Computed properties of Mn3Fe3Sn2 (P4mm)

Mn3Fe3Sn2 was derived from Mn3Co3Sn2 (P4mm; itself made from Fe3Sn by substitution) by replacing Co by Fe.

How was it computed?
The geometry is from PBEsol (VASP, 500 eV cutoff) under symmetry constraints. Single-point runs followed with r2SCAN (VASP). Values from the machine-learned potential PET-OMat-S follow a separate relaxation.

Computing times, on virtual CPUs of a shared server
Method | k-points | One run
PBEsol (VASP) | 9×9×5 | 4.6 min on 2 CPUs
r2SCAN (VASP) | 9×9×5 | 8.6 min on 4 CPUs
PET-OMat-S | n/a | under 1 s on 1 CPU
One run is the wall time to compute the 8-atom cell from scratch, at fixed geometry with those k-points, plus any analysis of its bands, orbitals and charges, which differs between methods.

The density of states is a broadened average over interpolated bands, and can be 20% or more from the value at the Fermi level itself. The formation energy's elemental references include antiferromagnetic fcc Mn. The spins were started parallel, and another order may lie lower.

What does the calculation predict?
Property | PBEsol | PET-OMat-S | r2SCAN
Formation energy (eV/atom) | 0.096 | 0.098 | n/a
Spin moment per atom (μB) | 1.63 | n/a | 1.95
Volume per atom (Å³) | 13.31 | 14.11 | n/a
Bulk modulus (GPa) | n/a | 65 | n/a
Density of states at E_F (states/eV per atom) | 0.71 | n/a | 0.56

It has no band gap in PBEsol, and the states at the Fermi level are mainly Mn d and Fe d.

What is known of its stability?
At 0 K, PET-OMat-S finds no imaginary vibration in a supercell of 32 atoms. In PBEsol it is unstable against its elements.

Where are the atoms?
data_Mn3Fe3Sn2
_symmetry_space_group_name_H-M 'P4mm'
_symmetry_Int_Tables_number 99
_cell_length_a 3.773
_cell_length_b 3.773
_cell_length_c 7.48
_cell_angle_alpha 90
_cell_angle_beta 90
_cell_angle_gamma 90
loop_
_atom_site_label
_atom_site_fract_x
_atom_site_fract_y
_atom_site_fract_z
Mn1 0 0.5 0.2496
Mn2 0.5 0.5 0.5052
Fe1 0.5 0.5 0.9924
Fe2 0 0.5 0.7511
Sn1 0 0 0
Sn2 0 0 0.501